Relaxed structures: PdAl3

The amount of Cd in PdAl3 was varied, by putting it in place of one Al atom (3-fold site) in cells of 64, 40 and 24 atoms. In each cell the atoms and the lattice relaxed.

PdAl3 (P21/m), relaxed in PBEsol:
{"group": "P2_1/m", "cell": {"a": 3.282, "b": 8.224, "c": 4.939, "beta": 109.12}, "sites": [["Al", "2e", 0.0502, 0.25, 0.0927], ["Al", "4f", 0.3642, 0.0369, 0.7296], ["Pd", "2e", 0.2333, 0.75, 0.4703]]}

PdAl3 (P21/m), relaxed in r2SCAN:
{"group": "P2_1/m", "cell": {"a": 3.233, "b": 8.252, "c": 4.97, "beta": 108.89}, "sites": [["Al", "2e", 0.0429, 0.25, 0.0859], ["Al", "4f", 0.3651, 0.0354, 0.7308], ["Pd", "2e", 0.2373, 0.75, 0.4742]]}

PdAl3 (P21/m), relaxed in HSE06:
{"group": "P2_1/m", "cell": {"a": 3.288, "b": 8.29, "c": 4.899, "beta": 108.18}, "sites": [["Al", "2e", 0.0716, 0.25, 0.0965], ["Al", "4f", 0.3621, 0.0371, 0.7296], ["Pd", "2e", 0.2228, 0.75, 0.4673]]}

Cd substituting for Al (3-fold site) in PdAl3 (P21/m), 2.08% Cd, relaxed in PBEsol:
{"group": "Fmm2", "cell": {"a": 13.357, "b": 16.303, "c": 18.655}, "sites": [["Al", "4a", 0, 0, 0.5279], ["Al", "8b", 0.25, 0.25, 0.4732], ["Al", "8c", 0, 0.1015, 0.1795], ["Al", "8c", 0, 0.1033, 0.6791], ["Al", "8c", 0, 0.141, 0.316], ["Al", "8c", 0, 0.1418, 0.8148], ["Al", "8c", 0, 0.2477, 0.9781], ["Al", "8d", 0.126, 0, 0.2748], ["Al", "8d", 0.1302, 0, 0.7737], ["Al", "8d", 0.2499, 0, 0.0221], ["Al", "16e", 0.1221, 0.2499, 0.7257], ["Al", "16e", 0.123, 0.1071, 0.4327], ["Al", "16e", 0.1241, 0.1054, 0.9307], ["Al", "16e", 0.1252, 0.1446, 0.5682], ["Al", "16e", 0.1286, 0.143, 0.0681], ["Al", "16e", 0.248, 0.1104, 0.6849], ["Al", "16e", 0.2493, 0.1473, 0.3206], ["Cd", "4a", 0, 0, 0.0249], ["Pd", "4a", 0, 0, 0.3846], ["Pd", "4a", 0, 0, 0.876], ["Pd", "8b", 0.25, 0.25, 0.1171], ["Pd", "8c", 0, 0.2478, 0.1165], ["Pd", "8d", 0.1321, 0, 0.6332], ["Pd", "8d", 0.1364, 0, 0.1368], ["Pd", "8d", 0.2476, 0, 0.383], ["Pd", "16e", 0.1184, 0.2499, 0.8668]]}

Cd substituting for Al (3-fold site) in PdAl3 (P21/m), 2.08% Cd, relaxed in r2SCAN:
{"group": "Fmm2", "cell": {"a": 13.177, "b": 16.388, "c": 18.771}, "sites": [["Al", "4a", 0, 0, 0.5241], ["Al", "8b", 0.25, 0.25, 0.476], ["Al", "8c", 0, 0.1017, 0.1796], ["Al", "8c", 0, 0.107, 0.6811], ["Al", "8c", 0, 0.1413, 0.3157], ["Al", "8c", 0, 0.1428, 0.8162], ["Al", "8c", 0, 0.2467, 0.9786], ["Al", "8d", 0.1265, 0, 0.2728], ["Al", "8d", 0.1287, 0, 0.7725], ["Al", "8d", 0.2474, 0, 0.5212], ["Al", "16e", 0.1224, 0.2497, 0.2273], ["Al", "16e", 0.123, 0.1077, 0.4327], ["Al", "16e", 0.1239, 0.1442, 0.5675], ["Al", "16e", 0.1249, 0.1064, 0.9314], ["Al", "16e", 0.1302, 0.1422, 0.0681], ["Al", "16e", 0.2455, 0.11, 0.6846], ["Al", "16e", 0.2497, 0.1451, 0.3193], ["Cd", "4a", 0, 0, 0.0239], ["Pd", "4a", 0, 0, 0.3827], ["Pd", "4a", 0, 0, 0.8757], ["Pd", "8b", 0.25, 0.25, 0.1183], ["Pd", "8c", 0, 0.2468, 0.1169], ["Pd", "8d", 0.1271, 0, 0.6324], ["Pd", "8d", 0.1373, 0, 0.1357], ["Pd", "8d", 0.2479, 0, 0.3824], ["Pd", "16e", 0.1216, 0.2496, 0.3678]]}

Cd substituting for Al (3-fold site) in PdAl3 (P21/m), 2.08% Cd, relaxed in HSE06:
{"group": "Fmm2", "cell": {"a": 13.493, "b": 16.369, "c": 18.582}, "sites": [["Al", "4a", 0, 0, 0.0299], ["Al", "8b", 0.25, 0.25, 0.4713], ["Al", "8c", 0, 0.1007, 0.6791], ["Al", "8c", 0, 0.1024, 0.1787], ["Al", "8c", 0, 0.1409, 0.8161], ["Al", "8c", 0, 0.1416, 0.3148], ["Al", "8c", 0, 0.2474, 0.4771], ["Al", "8d", 0.1262, 0, 0.7763], ["Al", "8d", 0.1311, 0, 0.2752], ["Al", "8d", 0.2493, 0, 0.5232], ["Al", "16e", 0.1215, 0.2498, 0.2243], ["Al", "16e", 0.1233, 0.1067, 0.9325], ["Al", "16e", 0.1246, 0.105, 0.4303], ["Al", "16e", 0.1251, 0.145, 0.0684], ["Al", "16e", 0.1287, 0.1435, 0.5683], ["Al", "16e", 0.2481, 0.1103, 0.1848], ["Al", "16e", 0.2494, 0.1483, 0.821], ["Cd", "4a", 0, 0, 0.5264], ["Pd", "4a", 0, 0, 0.3767], ["Pd", "4a", 0, 0, 0.8861], ["Pd", "8b", 0.25, 0.25, 0.1159], ["Pd", "8c", 0, 0.2477, 0.6153], ["Pd", "8d", 0.1328, 0, 0.1345], ["Pd", "8d", 0.1372, 0, 0.6385], ["Pd", "8d", 0.2471, 0, 0.8841], ["Pd", "16e", 0.1174, 0.25, 0.3655]]}

Cd substituting for Al (3-fold site) in PdAl3 (P21/m), 3.33% Cd, relaxed in PBEsol:
{"group": "C2", "cell": {"a": 16.593, "b": 9.316, "c": 10.561, "beta": 128.63}, "sites": [["Al", "2a", 0, 0.6482, 0], ["Al", "4c", 0.0143, 0.8375, 0.2395], ["Al", "4c", 0.0171, 0.5613, 0.7432], ["Al", "4c", 0.0813, 0.0588, 0.4608], ["Al", "4c", 0.0829, 0.3402, 0.962], ["Al", "4c", 0.1026, 0.1492, 0.208], ["Al", "4c", 0.1044, 0.2516, 0.7101], ["Al", "4c", 0.1138, 0.0693, 0.948], ["Al", "4c", 0.1145, 0.3311, 0.4453], ["Al", "4c", 0.183, 0.8385, 0.159], ["Al", "4c", 0.1842, 0.5599, 0.6599], ["Al", "4c", 0.1996, 0.7469, 0.9009], ["Al", "4c", 0.2009, 0.6523, 0.4047], ["Al", "4c", 0.2109, 0.5683, 0.1423], ["Al", "4c", 0.2154, 0.8348, 0.6477], ["Cd", "2b", 0, 0.7505, 0.5], ["Pd", "2a", 0, 0.9353, 0], ["Pd", "2b", 0, 0.4545, 0.5], ["Pd", "4c", 0.1036, 0.4334, 0.2101], ["Pd", "4c", 0.1088, 0.9744, 0.7186], ["Pd", "4c", 0.2023, 0.9311, 0.4069], ["Pd", "4c", 0.2046, 0.4671, 0.9097]]}

Cd substituting for Al (3-fold site) in PdAl3 (P21/m), 3.33% Cd, relaxed in r2SCAN:
{"group": "C2", "cell": {"a": 16.145, "b": 9.452, "c": 10.488, "beta": 127.89}, "sites": [["Al", "2b", 0, 0.3425, 0.5], ["Al", "4c", 0.0118, 0.1642, 0.2857], ["Al", "4c", 0.0148, 0.4365, 0.7861], ["Al", "4c", 0.0831, 0.9388, 0.2073], ["Al", "4c", 0.0853, 0.6636, 0.7115], ["Al", "4c", 0.1013, 0.8433, 0.4964], ["Al", "4c", 0.1039, 0.7568, 0.9995], ["Al", "4c", 0.1139, 0.9307, 0.7795], ["Al", "4c", 0.1141, 0.6691, 0.2839], ["Al", "4c", 0.1849, 0.1639, 0.7114], ["Al", "4c", 0.1861, 0.4374, 0.2146], ["Al", "4c", 0.1995, 0.3424, 0.496], ["Al", "4c", 0.2008, 0.2587, 0.9991], ["Al", "4c", 0.2096, 0.4309, 0.7788], ["Al", "4c", 0.2166, 0.1656, 0.2837], ["Cd", "2a", 0, 0.2559, 0], ["Pd", "2a", 0, 0.5499, 0], ["Pd", "2b", 0, 0.0602, 0.5], ["Pd", "4c", 0.1009, 0.5626, 0.4984], ["Pd", "4c", 0.1088, 0.03, 0.0004], ["Pd", "4c", 0.2006, 0.065, 0.4973], ["Pd", "4c", 0.2025, 0.5363, 0.0004]]}

Cd substituting for Al (3-fold site) in PdAl3 (P21/m), 3.33% Cd, relaxed in HSE06:
{"group": "C2", "cell": {"a": 16.709, "b": 9.309, "c": 10.61, "beta": 128.81}, "sites": [["Al", "2b", 0, 0.2475, 0.5], ["Al", "4c", 0.0142, 0.4377, 0.739], ["Al", "4c", 0.0175, 0.161, 0.2441], ["Al", "4c", 0.081, 0.659, 0.9602], ["Al", "4c", 0.083, 0.9398, 0.4619], ["Al", "4c", 0.1027, 0.7482, 0.7084], ["Al", "4c", 0.1049, 0.8529, 0.2106], ["Al", "4c", 0.1139, 0.6689, 0.4475], ["Al", "4c", 0.1143, 0.9318, 0.9445], ["Al", "4c", 0.1826, 0.4383, 0.6582], ["Al", "4c", 0.1845, 0.1596, 0.1605], ["Al", "4c", 0.1996, 0.3484, 0.4005], ["Al", "4c", 0.2012, 0.2505, 0.9049], ["Al", "4c", 0.2107, 0.1679, 0.6414], ["Al", "4c", 0.2159, 0.4354, 0.1476], ["Cd", "2a", 0, 0.3517, 0], ["Pd", "2a", 0, 0.0548, 0], ["Pd", "2b", 0, 0.5347, 0.5], ["Pd", "4c", 0.1031, 0.0323, 0.7089], ["Pd", "4c", 0.109, 0.5766, 0.2183], ["Pd", "4c", 0.2021, 0.5291, 0.906], ["Pd", "4c", 0.2047, 0.0684, 0.4094]]}

Cd substituting for Al (3-fold site) in PdAl3 (P21/m), 5.56% Cd, relaxed in PBEsol:
24
Lattice="-4.8725 0 4.8069 5.0787 0 4.5874 0 8.1688 0" pbc="T T T"
Al -0.028 2.042 0.492
Pd -0.139 6.127 2.157
Pd 1.713 2.042 2.413
Pd -1.75 2.042 2.548
Al 3.482 0.344 3.291
Al 3.482 3.741 3.291
Al -0.017 0.344 3.368
Al -0.017 3.74 3.368
Al -3.24 0.252 3.597
Al -3.24 3.832 3.597
Cd 1.751 6.127 4.149
Al -1.544 6.127 4.339
Al 1.769 2.042 4.987
Al -1.506 2.042 5.224
Al 0.241 4.338 5.932
Al 3.336 4.338 5.864
Al 0.241 7.915 5.932
Al 3.336 7.915 5.864
Al -3.184 4.474 6.137
Al -3.184 7.779 6.137
Pd -1.321 6.127 6.883
Pd 1.812 6.127 6.957
Pd 0.304 2.042 7.202
Al 0.177 6.127 9

Cd substituting for Al (3-fold site) in PdAl3 (P21/m), 5.56% Cd, relaxed in r2SCAN:
{"group": "Amm2", "cell": {"a": 8.203, "b": 9.858, "c": 9.453}, "sites": [["Al", "2a", 0, 0, 0.6981], ["Al", "4c", 0.2201, 0, 0.0429], ["Al", "4c", 0.2985, 0, 0.313], ["Al", "4d", 0, 0.1716, 0.2167], ["Al", "4e", 0.5, 0.1677, 0.1281], ["Al", "8f", 0.2086, 0.1773, 0.5251], ["Al", "8f", 0.2786, 0.1539, 0.7976], ["Cd", "2b", 0.5, 0, 0.6124], ["Pd", "2a", 0, 0, 0.4252], ["Pd", "2b", 0.5, 0, 0.9123], ["Pd", "4d", 0, 0.1521, 0.9326], ["Pd", "4e", 0.5, 0.1887, 0.3972]]}

Cd substituting for Al (3-fold site) in PdAl3 (P21/m), 5.56% Cd, relaxed in HSE06:
24
Lattice="-4.9111 0 4.7972 5.1174 0 4.5765 0 8.2101 0" pbc="T T T"
Al -0.02 2.053 0.504
Pd -0.122 6.158 2.128
Pd 1.725 2.053 2.429
Pd -1.75 2.053 2.555
Al 3.499 0.35 3.286
Al 3.499 3.755 3.286
Al -0.008 0.35 3.363
Al -0.008 3.755 3.363
Al -3.266 0.265 3.576
Al -3.266 3.84 3.576
Cd 1.764 6.158 4.134
Al -1.549 6.158 4.304
Al 1.782 2.053 4.999
Al -1.526 2.053 5.226
Al 0.228 4.369 5.932
Al 3.376 4.369 5.863
Al 0.228 7.946 5.932
Al 3.376 7.946 5.863
Al -3.21 4.489 6.114
Al -3.21 7.826 6.114
Pd -1.352 6.158 6.844
Pd 1.825 6.158 6.939
Pd 0.293 2.053 7.199
Al 0.169 6.158 8.956
